Relaxed structures: NbRh

In NbRh, one Nb atom in 16 was replaced by V or Mn. All runs used one cell of 32 atoms, in which the atoms and the lattice relaxed.

NbRh (P4/mmm), relaxed in r2SCAN+rVV10:
{"group": "P4/mmm", "cell": {"a": 2.844, "c": 3.834}, "sites": [["Nb", "1a", 0, 0, 0], ["Rh", "1d", 0.5, 0.5, 0.5]]}

NbRh (P4/mmm), relaxed in HISS:
{"group": "P4/mmm", "cell": {"a": 2.831, "c": 3.824}, "sites": [["Nb", "1a", 0, 0, 0], ["Rh", "1d", 0.5, 0.5, 0.5]]}

V substituting for Nb in NbRh (P4/mmm), 1 in 16, relaxed in r2SCAN:
{"group": "I4/mmm", "cell": {"a": 8.046, "c": 15.331}, "sites": [["Nb", "2b", 0, 0, 0.5], ["Nb", "4c", 0, 0.5, 0], ["Nb", "4d", 0, 0.5, 0.25], ["Nb", "4e", 0, 0, 0.2526], ["Nb", "8f", 0.25, 0.25, 0.25], ["Nb", "8h", 0.2375, 0.2375, 0], ["Rh", "16n", 0, 0.2469, 0.1255], ["Rh", "16n", 0, 0.2498, 0.3783], ["V", "2a", 0, 0, 0]]}

V substituting for Nb in NbRh (P4/mmm), 1 in 16, relaxed in PBEsol:
{"group": "I4/mmm", "cell": {"a": 7.987, "c": 15.262}, "sites": [["Nb", "2b", 0, 0, 0.5], ["Nb", "4c", 0, 0.5, 0], ["Nb", "4d", 0, 0.5, 0.25], ["Nb", "4e", 0, 0, 0.2522], ["Nb", "8f", 0.25, 0.25, 0.25], ["Nb", "8h", 0.2398, 0.2398, 0], ["Rh", "16n", 0, 0.2469, 0.125], ["Rh", "16n", 0, 0.25, 0.3773], ["V", "2a", 0, 0, 0]]}

V substituting for Nb in NbRh (P4/mmm), 1 in 16, relaxed in r2SCAN+rVV10:
{"group": "I4/mmm", "cell": {"a": 8.022, "c": 15.292}, "sites": [["Nb", "2b", 0, 0, 0.5], ["Nb", "4c", 0, 0.5, 0], ["Nb", "4d", 0, 0.5, 0.25], ["Nb", "4e", 0, 0, 0.2526], ["Nb", "8f", 0.25, 0.25, 0.25], ["Nb", "8h", 0.238, 0.238, 0], ["Rh", "16n", 0, 0.2469, 0.1254], ["Rh", "16n", 0, 0.2499, 0.3781], ["V", "2a", 0, 0, 0]]}

V substituting for Nb in NbRh (P4/mmm), 1 in 16, relaxed in HSE06:
{"group": "I4/mmm", "cell": {"a": 8.012, "c": 15.257}, "sites": [["Nb", "2b", 0, 0, 0.5], ["Nb", "4c", 0, 0.5, 0], ["Nb", "4d", 0, 0.5, 0.25], ["Nb", "4e", 0, 0, 0.2535], ["Nb", "8f", 0.25, 0.25, 0.25], ["Nb", "8h", 0.2325, 0.2325, 0], ["Rh", "16n", 0, 0.2474, 0.1266], ["Rh", "16n", 0, 0.2491, 0.3805], ["V", "2a", 0, 0, 0]]}

V substituting for Nb in NbRh (P4/mmm), 1 in 16, relaxed in HISS:
{"group": "I4/mmm", "cell": {"a": 8.004, "c": 15.205}, "sites": [["Nb", "2b", 0, 0, 0.5], ["Nb", "4c", 0, 0.5, 0], ["Nb", "4d", 0, 0.5, 0.25], ["Nb", "4e", 0, 0, 0.2543], ["Nb", "8f", 0.25, 0.25, 0.25], ["Nb", "8h", 0.2307, 0.2307, 0], ["Rh", "16n", 0, 0.2476, 0.127], ["Rh", "16n", 0, 0.2488, 0.3821], ["V", "2a", 0, 0, 0]]}

Mn substituting for Nb in NbRh (P4/mmm), 1 in 16, relaxed in r2SCAN:
{"group": "I4/mmm", "cell": {"a": 8.03, "c": 15.337}, "sites": [["Mn", "2a", 0, 0, 0], ["Nb", "2b", 0, 0, 0.5], ["Nb", "4c", 0, 0.5, 0], ["Nb", "4d", 0, 0.5, 0.25], ["Nb", "4e", 0, 0, 0.257], ["Nb", "8f", 0.25, 0.25, 0.25], ["Nb", "8h", 0.2272, 0.2272, 0], ["Rh", "16n", 0, 0.2444, 0.1261], ["Rh", "16n", 0, 0.2494, 0.3823]]}

Mn substituting for Nb in NbRh (P4/mmm), 1 in 16, relaxed in PBEsol:
{"group": "I4/mmm", "cell": {"a": 7.965, "c": 15.276}, "sites": [["Mn", "2a", 0, 0, 0], ["Nb", "2b", 0, 0, 0.5], ["Nb", "4c", 0, 0.5, 0], ["Nb", "4d", 0, 0.5, 0.25], ["Nb", "4e", 0, 0, 0.2565], ["Nb", "8f", 0.25, 0.25, 0.25], ["Nb", "8h", 0.2291, 0.2291, 0], ["Rh", "16n", 0, 0.2445, 0.1259], ["Rh", "16n", 0, 0.2497, 0.3809]]}

Mn substituting for Nb in NbRh (P4/mmm), 1 in 16, relaxed in r2SCAN+rVV10:
{"group": "I4/mmm", "cell": {"a": 8.004, "c": 15.303}, "sites": [["Mn", "2a", 0, 0, 0], ["Nb", "2b", 0, 0, 0.5], ["Nb", "4c", 0, 0.5, 0], ["Nb", "4d", 0, 0.5, 0.25], ["Nb", "4e", 0, 0, 0.2569], ["Nb", "8f", 0.25, 0.25, 0.25], ["Nb", "8h", 0.2278, 0.2278, 0], ["Rh", "16n", 0, 0.2444, 0.1261], ["Rh", "16n", 0, 0.2495, 0.382]]}

Mn substituting for Nb in NbRh (P4/mmm), 1 in 16, relaxed in HSE06:
{"group": "I4/mmm", "cell": {"a": 8.005, "c": 15.239}, "sites": [["Mn", "2a", 0, 0, 0], ["Nb", "2b", 0, 0, 0.5], ["Nb", "4c", 0, 0.5, 0], ["Nb", "4d", 0, 0.5, 0.25], ["Nb", "4e", 0, 0, 0.2575], ["Nb", "8f", 0.25, 0.25, 0.25], ["Nb", "8h", 0.2243, 0.2243, 0], ["Rh", "16n", 0, 0.2447, 0.1264], ["Rh", "16n", 0, 0.2486, 0.3846]]}

Mn substituting for Nb in NbRh (P4/mmm), 1 in 16, relaxed in HISS:
{"group": "I4/mmm", "cell": {"a": 8.001, "c": 15.171}, "sites": [["Mn", "2a", 0, 0, 0], ["Nb", "2b", 0, 0, 0.5], ["Nb", "4c", 0, 0.5, 0], ["Nb", "4d", 0, 0.5, 0.25], ["Nb", "4e", 0, 0, 0.2577], ["Nb", "8f", 0.25, 0.25, 0.25], ["Nb", "8h", 0.2244, 0.2244, 0], ["Rh", "16n", 0, 0.2447, 0.1261], ["Rh", "16n", 0, 0.2483, 0.3857]]}
